Relaxed structures: InAl5N5As

In InAl5N5As, one N atom in 15 (site 1 of 5) was replaced by C, Si or S. All runs used one cell of 36 atoms, in which the atoms and the lattice relaxed.

InAl5N5As (P3m1), relaxed in r2SCAN:
{"group": "P3m1", "cell": {"a": 3.276, "c": 16.53}, "sites": [["Al", "1b", "1/3", "2/3", 0.7083], ["Al", "1b", "1/3", "2/3", 0.9985], ["Al", "1c", "2/3", "1/3", 0.1437], ["Al", "1c", "2/3", "1/3", 0.4776], ["Al", "1c", "2/3", "1/3", 0.8534], ["As", "1b", "1/3", "2/3", 0.559], ["In", "1b", "1/3", "2/3", 0.3098], ["N", "1b", "1/3", "2/3", 0.1739], ["N", "1b", "1/3", "2/3", 0.883], ["N", "1c", "2/3", "1/3", 0.0283], ["N", "1c", "2/3", "1/3", 0.3668], ["N", "1c", "2/3", "1/3", 0.7378]]}

InAl5N5As (P3m1), relaxed in HSE06:
{"group": "P3m1", "cell": {"a": 3.276, "c": 16.473}, "sites": [["Al", "1b", "1/3", "2/3", 0.1441], ["Al", "1b", "1/3", "2/3", 0.477], ["Al", "1b", "1/3", "2/3", 0.8535], ["Al", "1c", "2/3", "1/3", 0.7082], ["Al", "1c", "2/3", "1/3", 0.9988], ["As", "1c", "2/3", "1/3", 0.5584], ["In", "1c", "2/3", "1/3", 0.31], ["N", "1b", "1/3", "2/3", 0.0286], ["N", "1b", "1/3", "2/3", 0.3653], ["N", "1b", "1/3", "2/3", 0.7378], ["N", "1c", "2/3", "1/3", 0.1748], ["N", "1c", "2/3", "1/3", 0.8833]]}

InAl5N5As (P3m1), relaxed in HISS:
{"group": "P3m1", "cell": {"a": 3.266, "c": 16.363}, "sites": [["Al", "1b", "1/3", "2/3", 0.1469], ["Al", "1b", "1/3", "2/3", 0.5229], ["Al", "1b", "1/3", "2/3", 0.8552], ["Al", "1c", "2/3", "1/3", 0.0011], ["Al", "1c", "2/3", "1/3", 0.2928], ["As", "1c", "2/3", "1/3", 0.4426], ["In", "1c", "2/3", "1/3", 0.6893], ["N", "1b", "1/3", "2/3", 0.2626], ["N", "1b", "1/3", "2/3", 0.6351], ["N", "1b", "1/3", "2/3", 0.9708], ["N", "1c", "2/3", "1/3", 0.1167], ["N", "1c", "2/3", "1/3", 0.824]]}

C substituting for N (site 1 of 5) in InAl5N5As (P3m1), 1 in 15, relaxed in r2SCAN:
{"group": "P31m", "cell": {"a": 5.66, "c": 16.765}, "sites": [["Al", "1a", 0, 0, 0.1487], ["Al", "1a", 0, 0, 0.5247], ["Al", "1a", 0, 0, 0.8563], ["Al", "2b", "1/3", "2/3", 0.1466], ["Al", "2b", "1/3", "2/3", 0.5282], ["Al", "2b", "1/3", "2/3", 0.8559], ["Al", "3c", 0, 0.6643, 0.2878], ["Al", "3c", 0, 0.6661, 0.0015], ["As", "3c", 0, 0.6619, 0.4436], ["C", "1a", 0, 0, 0.2651], ["In", "3c", 0, 0.6688, 0.6923], ["N", "1a", 0, 0, 0.6345], ["N", "1a", 0, 0, 0.9688], ["N", "2b", "1/3", "2/3", 0.2612], ["N", "2b", "1/3", "2/3", 0.6376], ["N", "2b", "1/3", "2/3", 0.9682], ["N", "3c", 0, 0.6634, 0.1138], ["N", "3c", 0, 0.667, 0.8233]]}

C substituting for N (site 1 of 5) in InAl5N5As (P3m1), 1 in 15, relaxed in PBEsol:
{"group": "P31m", "cell": {"a": 5.651, "c": 16.802}, "sites": [["Al", "1a", 0, 0, 0.1481], ["Al", "1a", 0, 0, 0.5254], ["Al", "1a", 0, 0, 0.8563], ["Al", "2b", "1/3", "2/3", 0.1457], ["Al", "2b", "1/3", "2/3", 0.5294], ["Al", "2b", "1/3", "2/3", 0.856], ["Al", "3c", 0, 0.6636, 0.2865], ["Al", "3c", 0, 0.6663, 0.0011], ["As", "3c", 0, 0.6611, 0.4424], ["C", "1a", 0, 0, 0.2649], ["In", "3c", 0, 0.6692, 0.6933], ["N", "1a", 0, 0, 0.6351], ["N", "1a", 0, 0, 0.9691], ["N", "2b", "1/3", "2/3", 0.2606], ["N", "2b", "1/3", "2/3", 0.6387], ["N", "2b", "1/3", "2/3", 0.9686], ["N", "3c", 0, 0.6638, 0.1138], ["N", "3c", 0, 0.667, 0.824]]}

C substituting for N (site 1 of 5) in InAl5N5As (P3m1), 1 in 15, relaxed in HSE06:
{"group": "P31m", "cell": {"a": 5.657, "c": 16.721}, "sites": [["Al", "1a", 0, 0, 0.1484], ["Al", "1a", 0, 0, 0.5255], ["Al", "1a", 0, 0, 0.856], ["Al", "2b", "1/3", "2/3", 0.1464], ["Al", "2b", "1/3", "2/3", 0.5288], ["Al", "2b", "1/3", "2/3", 0.8556], ["Al", "3c", 0, 0.6641, 0.2875], ["Al", "3c", 0, 0.6661, 0.0012], ["As", "3c", 0, 0.6621, 0.444], ["C", "1a", 0, 0, 0.265], ["In", "3c", 0, 0.6686, 0.6921], ["N", "1a", 0, 0, 0.6359], ["N", "1a", 0, 0, 0.9686], ["N", "2b", "1/3", "2/3", 0.2611], ["N", "2b", "1/3", "2/3", 0.6387], ["N", "2b", "1/3", "2/3", 0.968], ["N", "3c", 0, 0.6634, 0.1136], ["N", "3c", 0, 0.6671, 0.8227]]}

C substituting for N (site 1 of 5) in InAl5N5As (P3m1), 1 in 15, relaxed in HISS:
{"group": "P31m", "cell": {"a": 5.641, "c": 16.598}, "sites": [["Al", "1a", 0, 0, 0.1489], ["Al", "1a", 0, 0, 0.5253], ["Al", "1a", 0, 0, 0.8554], ["Al", "2b", "1/3", "2/3", 0.147], ["Al", "2b", "1/3", "2/3", 0.5285], ["Al", "2b", "1/3", "2/3", 0.8549], ["Al", "3c", 0, 0.6646, 0.2887], ["Al", "3c", 0, 0.666, 0.0012], ["As", "3c", 0, 0.6624, 0.4452], ["C", "1a", 0, 0, 0.2655], ["In", "3c", 0, 0.6683, 0.6912], ["N", "1a", 0, 0, 0.6366], ["N", "1a", 0, 0, 0.9679], ["N", "2b", "1/3", "2/3", 0.2618], ["N", "2b", "1/3", "2/3", 0.6391], ["N", "2b", "1/3", "2/3", 0.9672], ["N", "3c", 0, 0.6631, 0.1136], ["N", "3c", 0, 0.6671, 0.8213]]}

Si substituting for N (site 1 of 5) in InAl5N5As (P3m1), 1 in 15, relaxed in r2SCAN:
{"group": "P31m", "cell": {"a": 5.751, "c": 16.849}, "sites": [["Al", "1a", 0, 0, 0.1405], ["Al", "1a", 0, 0, 0.5194], ["Al", "1a", 0, 0, 0.8551], ["Al", "2b", "1/3", "2/3", 0.1418], ["Al", "2b", "1/3", "2/3", 0.5351], ["Al", "2b", "1/3", "2/3", 0.8533], ["Al", "3c", 0, 0.5991, 0.2946], ["Al", "3c", 0, 0.6643, 0.9974], ["As", "3c", 0, 0.6454, 0.4489], ["In", "3c", 0, 0.6751, 0.6919], ["N", "1a", 0, 0, 0.6308], ["N", "1a", 0, 0, 0.9669], ["N", "2b", "1/3", "2/3", 0.2566], ["N", "2b", "1/3", "2/3", 0.6441], ["N", "2b", "1/3", "2/3", 0.9648], ["N", "3c", 0, 0.6602, 0.109], ["N", "3c", 0, 0.6686, 0.8222], ["Si", "1a", 0, 0, 0.2835]]}

Si substituting for N (site 1 of 5) in InAl5N5As (P3m1), 1 in 15, relaxed in PBEsol:
{"group": "P31m", "cell": {"a": 5.73, "c": 16.887}, "sites": [["Al", "1a", 0, 0, 0.1418], ["Al", "1a", 0, 0, 0.5175], ["Al", "1a", 0, 0, 0.8551], ["Al", "2b", "1/3", "2/3", 0.1401], ["Al", "2b", "1/3", "2/3", 0.5374], ["Al", "2b", "1/3", "2/3", 0.8537], ["Al", "3c", 0, 0.5939, 0.2935], ["Al", "3c", 0, 0.6658, 0.9972], ["As", "3c", 0, 0.6389, 0.4466], ["In", "3c", 0, 0.678, 0.6931], ["N", "1a", 0, 0, 0.6288], ["N", "1a", 0, 0, 0.9671], ["N", "2b", "1/3", "2/3", 0.2543], ["N", "2b", "1/3", "2/3", 0.646], ["N", "2b", "1/3", "2/3", 0.9656], ["N", "3c", 0, 0.6624, 0.1092], ["N", "3c", 0, 0.6682, 0.8232], ["Si", "1a", 0, 0, 0.2872]]}

Si substituting for N (site 1 of 5) in InAl5N5As (P3m1), 1 in 15, relaxed in HSE06:
{"group": "P31m", "cell": {"a": 5.746, "c": 16.804}, "sites": [["Al", "1a", 0, 0, 0.1408], ["Al", "1a", 0, 0, 0.5198], ["Al", "1a", 0, 0, 0.8548], ["Al", "2b", "1/3", "2/3", 0.1414], ["Al", "2b", "1/3", "2/3", 0.5358], ["Al", "2b", "1/3", "2/3", 0.8531], ["Al", "3c", 0, 0.5978, 0.2944], ["Al", "3c", 0, 0.6646, 0.9972], ["As", "3c", 0, 0.6449, 0.4491], ["In", "3c", 0, 0.6747, 0.6918], ["N", "1a", 0, 0, 0.6321], ["N", "1a", 0, 0, 0.9667], ["N", "2b", "1/3", "2/3", 0.2563], ["N", "2b", "1/3", "2/3", 0.6451], ["N", "2b", "1/3", "2/3", 0.9646], ["N", "3c", 0, 0.6605, 0.1089], ["N", "3c", 0, 0.6687, 0.8216], ["Si", "1a", 0, 0, 0.2845]]}

Si substituting for N (site 1 of 5) in InAl5N5As (P3m1), 1 in 15, relaxed in HISS:
{"group": "P31m", "cell": {"a": 5.733, "c": 16.681}, "sites": [["Al", "1a", 0, 0, 0.1407], ["Al", "1a", 0, 0, 0.5205], ["Al", "1a", 0, 0, 0.8543], ["Al", "2b", "1/3", "2/3", 0.1423], ["Al", "2b", "1/3", "2/3", 0.535], ["Al", "2b", "1/3", "2/3", 0.8523], ["Al", "3c", 0, 0.5993, 0.2955], ["Al", "3c", 0, 0.664, 0.9971], ["As", "3c", 0, 0.6473, 0.4506], ["In", "3c", 0, 0.6735, 0.6908], ["N", "1a", 0, 0, 0.6337], ["N", "1a", 0, 0, 0.9661], ["N", "2b", "1/3", "2/3", 0.2575], ["N", "2b", "1/3", "2/3", 0.6451], ["N", "2b", "1/3", "2/3", 0.9638], ["N", "3c", 0, 0.6597, 0.1088], ["N", "3c", 0, 0.669, 0.8203], ["Si", "1a", 0, 0, 0.2839]]}

S substituting for N (site 1 of 5) in InAl5N5As (P3m1), 1 in 15, relaxed in r2SCAN:
{"group": "P31m", "cell": {"a": 5.788, "c": 16.446}, "sites": [["Al", "1a", 0, 0, 0.1201], ["Al", "1a", 0, 0, 0.5155], ["Al", "1a", 0, 0, 0.8573], ["Al", "2b", "1/3", "2/3", 0.1414], ["Al", "2b", "1/3", "2/3", 0.5275], ["Al", "2b", "1/3", "2/3", 0.8553], ["Al", "3c", 0, 0.6081, 0.3009], ["Al", "3c", 0, 0.6574, 0.9959], ["As", "3c", 0, 0.6554, 0.4456], ["In", "3c", 0, 0.6768, 0.6905], ["N", "1a", 0, 0, 0.6272], ["N", "1a", 0, 0, 0.9773], ["N", "2b", "1/3", "2/3", 0.2603], ["N", "2b", "1/3", "2/3", 0.6394], ["N", "2b", "1/3", "2/3", 0.9707], ["N", "3c", 0, 0.6607, 0.1121], ["N", "3c", 0, 0.6669, 0.8309], ["S", "1a", 0, 0, 0.2654]]}

S substituting for N (site 1 of 5) in InAl5N5As (P3m1), 1 in 15, relaxed in PBEsol:
{"group": "P31m", "cell": {"a": 5.754, "c": 16.598}, "sites": [["Al", "1a", 0, 0, 0.1237], ["Al", "1a", 0, 0, 0.5204], ["Al", "1a", 0, 0, 0.8562], ["Al", "2b", "1/3", "2/3", 0.141], ["Al", "2b", "1/3", "2/3", 0.5293], ["Al", "2b", "1/3", "2/3", 0.8547], ["Al", "3c", 0, 0.6041, 0.3005], ["Al", "3c", 0, 0.6598, 0.9958], ["As", "3c", 0, 0.658, 0.4447], ["In", "3c", 0, 0.6742, 0.692], ["N", "1a", 0, 0, 0.6315], ["N", "1a", 0, 0, 0.9744], ["N", "2b", "1/3", "2/3", 0.2584], ["N", "2b", "1/3", "2/3", 0.6405], ["N", "2b", "1/3", "2/3", 0.9695], ["N", "3c", 0, 0.6623, 0.1113], ["N", "3c", 0, 0.6668, 0.8291], ["S", "1a", 0, 0, 0.2667]]}

S substituting for N (site 1 of 5) in InAl5N5As (P3m1), 1 in 15, relaxed in HSE06:
{"group": "P31m", "cell": {"a": 5.793, "c": 16.367}, "sites": [["Al", "1a", 0, 0, 0.1203], ["Al", "1a", 0, 0, 0.5173], ["Al", "1a", 0, 0, 0.8569], ["Al", "2b", "1/3", "2/3", 0.1411], ["Al", "2b", "1/3", "2/3", 0.5275], ["Al", "2b", "1/3", "2/3", 0.8546], ["Al", "3c", 0, 0.6073, 0.301], ["Al", "3c", 0, 0.6575, 0.9955], ["As", "3c", 0, 0.6569, 0.4463], ["In", "3c", 0, 0.6744, 0.6902], ["N", "1a", 0, 0, 0.6303], ["N", "1a", 0, 0, 0.9769], ["N", "2b", "1/3", "2/3", 0.2603], ["N", "2b", "1/3", "2/3", 0.6402], ["N", "2b", "1/3", "2/3", 0.9703], ["N", "3c", 0, 0.6609, 0.112], ["N", "3c", 0, 0.6674, 0.8298], ["S", "1a", 0, 0, 0.2656]]}

S substituting for N (site 1 of 5) in InAl5N5As (P3m1), 1 in 15, relaxed in HISS:
{"group": "P31m", "cell": {"a": 5.79, "c": 16.201}, "sites": [["Al", "1a", 0, 0, 0.1206], ["Al", "1a", 0, 0, 0.5182], ["Al", "1a", 0, 0, 0.8565], ["Al", "2b", "1/3", "2/3", 0.1424], ["Al", "2b", "1/3", "2/3", 0.5259], ["Al", "2b", "1/3", "2/3", 0.8532], ["Al", "3c", 0, 0.6084, 0.3028], ["Al", "3c", 0, 0.6567, 0.9954], ["As", "3c", 0, 0.6597, 0.4481], ["In", "3c", 0, 0.6717, 0.6887], ["N", "1a", 0, 0, 0.6327], ["N", "1a", 0, 0, 0.9765], ["N", "2b", "1/3", "2/3", 0.2619], ["N", "2b", "1/3", "2/3", 0.6399], ["N", "2b", "1/3", "2/3", 0.9692], ["N", "3c", 0, 0.6604, 0.1121], ["N", "3c", 0, 0.6687, 0.8278], ["S", "1a", 0, 0, 0.2659]]}
